Computed properties of Fe6SSe5 (Pm)

The starting structure is that of FeSe (P4/nmm), with 1/6 of the Se replaced by S in one ordered arrangement.

Method
rev-vdW-DF2: plane-wave DFT (VASP), gave the structure

Computing times, on virtual CPUs of a shared server
Method | k-points | One run
rev-vdW-DF2 (VASP) | 5×9×4 | 2.5 min on 8 CPUs
One run is the wall time to compute the 12-atom cell from scratch, at fixed geometry with those k-points, plus any analysis of its bands, orbitals and charges, which differs between methods.

The properties listed below are for a state with no moment on Fe. The formation energy's elemental references include the S8 molecule. The density of states is a broadened average over interpolated bands, and can be 20% or more from the value at the Fermi level itself.

Structure
data_Fe6SSe5
_symmetry_space_group_name_H-M 'Pm'
_symmetry_Int_Tables_number 6
_cell_length_a 6.506
_cell_length_b 3.638
_cell_length_c 9.04
_cell_angle_alpha 90
_cell_angle_beta 92.69
_cell_angle_gamma 90
loop_
_atom_site_label
_atom_site_fract_x
_atom_site_fract_y
_atom_site_fract_z
S1 0.3174 0 0.0904
Fe1 0.1721 0.5 0.1633
Fe2 0.0043 0 0.0013
Fe3 0.5013 0.5 0.4989
Fe4 0.3342 0 0.3291
Fe5 0.8354 0.5 0.8334
Fe6 0.6681 0 0.6662
Se1 0.8279 0.5 0.0867
Se2 0.674 0 0.4121
Se3 0.1619 0.5 0.4182
Se4 0.0086 0 0.747
Se5 0.4947 0.5 0.7535

Properties
Method | Formation energy (eV/atom) | Volume per atom (Å³) | Density of states within 0.4 eV of E_F (states/eV per atom)
rev-vdW-DF2 | −0.336 | 17.81 | 0.76

It has no band gap in rev-vdW-DF2, and the states at the Fermi level are mainly Fe d.